Cu2Ga2S5 (P63/mmc)

Cu2Ga2S5 was built from Fe2Ga2S5 (P63/mmc) by replacing Fe by Cu.

VASP relaxed the cell in r2SCAN+rVV10, with PBE PAW potentials (S, Cu, Ga_d), a 500 eV cutoff, Gaussian smearing of 0.1 eV. A copy was also relaxed with rev-vdW-DF2 (VASP).

Computing times, on virtual CPUs of a shared AMD EPYC server
Method | k-points | One run
r2SCAN+rVV10 (VASP) | 10×10×1 | not given
rev-vdW-DF2 (VASP) | 10×10×1 | not given
mBEEF (VASP) | 10×10×1 | not given
HSE06 (VASP) | 6×6×1 | not given
PBEsol+DMFT (w2dynamics) | 10×10×1 | 18 min on 8 CPUs
One run is the wall time to compute the 18-atom cell from scratch, at fixed geometry with those k-points, plus any analysis of its bands, orbitals and charges, which differs between methods. DMFT's k-points and times are for primitive cells, which can have fewer atoms, and one run covers its bands and all the iterations of its loop.

A machine-learned potential finds that this structure, once disturbed, distorts and gains at least 18 meV per atom. The formation energy's elemental references include the S8 molecule. The density of states is a broadened average over interpolated bands, and can be 20% or more from the value at the Fermi level itself.

{"space_group": "P63/mmc (No. 194)", "abc_angstrom": [3.602, 3.602, 29.566], "angles": [90, 90, 120], "sites": [["S", "2c", 0.3333, 0.6667, 0.25], ["S", "4f", 0.3333, 0.6667, 0.0541], ["S", "4f", 0.6667, 0.3333, 0.1639], ["Cu", "4e", 0, 0, 0.2023], ["Ga", "4f", 0.6667, 0.3333, 0.0892]]}

Formation energy (eV/atom): r2SCAN+rVV10 gives −0.558, rev-vdW-DF2 gives −0.501
Volume per atom (Å³): r2SCAN+rVV10 gives 18.45, rev-vdW-DF2 gives 18.70
Density of states within 0.4 eV of E_F (states/eV per atom): r2SCAN+rVV10 gives 0.46, rev-vdW-DF2 gives 0.47

It has no band gap in r2SCAN+rVV10, and the states at the Fermi level are mainly Cu d and S p. Dynamical mean-field theory (PBEsol+DMFT in w2dynamics; U = 9.4 eV and J = 0.98 eV on Cu d; a static U of 3 eV on S p) describes the paramagnet at 600 K. Such results depend on U and J, and some true Mott insulators stay metals. The paramagnet is a Fermi liquid. It has a mass enhancement of 1.0 and no large unscreened d moment.